Relaxed structures: BaCaPd4As4

In BaCaPd4As4, every As atom was replaced by P, Sb or Bi. Each began in the structure of BaCaPd4As4, and the atoms and the lattice relaxed within its symmetry.

BaCaPd4P4 (I4/mmm), relaxed in PBEsol (VASP):
{"group": "I4/mmm", "cell": {"a": 5.913, "c": 10.054}, "sites": [["Ba", "2b", 0, 0, 0.5], ["Ca", "2a", 0, 0, 0], ["P", "8g", 0, 0.5, 0.1156], ["Pd", "8f", 0.25, 0.25, 0.25]]}

BaCaPd4Sb4 (I4/mmm), unstable to distortion according to a learned potential, relaxed in PBEsol (VASP):
{"group": "I4/mmm", "cell": {"a": 6.247, "c": 12.086}, "sites": [["Ba", "2b", 0, 0, 0.5], ["Ca", "2a", 0, 0, 0], ["Pd", "8f", 0.25, 0.25, 0.25], ["Sb", "8g", 0, 0.5, 0.1236]]}

BaCaPd4Bi4 (I4/mmm), unstable to distortion according to a learned potential, relaxed in PBEsol (VASP):
{"group": "I4/mmm", "cell": {"a": 6.335, "c": 12.768}, "sites": [["Ba", "2b", 0, 0, 0.5], ["Bi", "8g", 0, 0.5, 0.1238], ["Ca", "2a", 0, 0, 0], ["Pd", "8f", 0.25, 0.25, 0.25]]}

BaCaPd4Sb4 (I4/mmm), held on the lattice of BaCaPd4As4, relaxed in r2SCAN (VASP):
{"group": "I4/mmm", "cell": {"a": 6.097, "c": 11.125}, "sites": [["Ba", "2b", 0, 0, 0.5], ["Ca", "2a", 0, 0, 0], ["Pd", "8f", 0.25, 0.25, 0.25], ["Sb", "8g", 0, 0.5, 0.1193]]}

BaCaPd4Sb4 (I4/mmm), held on the lattice of BaCaPd4As4, relaxed in PBEsol (VASP):
{"group": "I4/mmm", "cell": {"a": 6.033, "c": 10.921}, "sites": [["Ba", "2b", 0, 0, 0.5], ["Ca", "2a", 0, 0, 0], ["Pd", "8f", 0.25, 0.25, 0.25], ["Sb", "8g", 0, 0.5, 0.1188]]}
